Trigonal Ga7P3N3Sb from first principles

This crystal was derived from Ga7P3As3Sb (R3m; itself made from GaP by substitution) by replacing As by N.

r2SCAN: meta-GGA DFT (our DFT code), gave the structure
PBEsol: plane-wave DFT (our DFT code), relaxed for itself

Computing times, on virtual CPUs of a shared Intel Xeon server
Method | k-points | One run
r2SCAN (our DFT code) | 10×10×10 | 3.2 min on 8 CPUs
r2SCAN (VASP) | 10×10×10 | not given
PBEsol (our DFT code) | 10×10×10 | 3.8 min on 6 CPUs
One run is the wall time to compute the 14-atom cell from scratch, at fixed geometry with those k-points, plus any analysis of its bands, orbitals and charges, which differs between methods.

The formation energy's elemental references include orthorhombic P. The density of states is a broadened average over interpolated bands, and can be 20% or more from the value at the Fermi level itself.

Trigonal, R3m (No. 160, hexagonal axes), with a = 3.623 Å, c = 63.793 Å
P 3a (0, 0, 0.1836), 3a (0, 0, 0.6073), 3a (0, 0, 0.3245)
Ga 3a (0, 0, 0.0055), 3a (0, 0, 0.7109), 3a (0, 0, 0.4155), 3a (0, 0, 0.1477), 3a (0, 0, 0.8649), 3a (0, 0, 0.5705), 3a (0, 0, 0.2880)
N 3a (0, 0, 0.0362), 3a (0, 0, 0.7418), 3a (0, 0, 0.8952)
Sb 3a (0, 0, 0.4586)

Property | r2SCAN | PBEsol
Formation energy (eV/atom) | −0.179 | −0.125
Volume per atom (Å³) | 17.27 | 17.13
Density of states within 0.4 eV of E_F (states/eV per atom) | 0.10 | 0.14

It has no band gap in r2SCAN.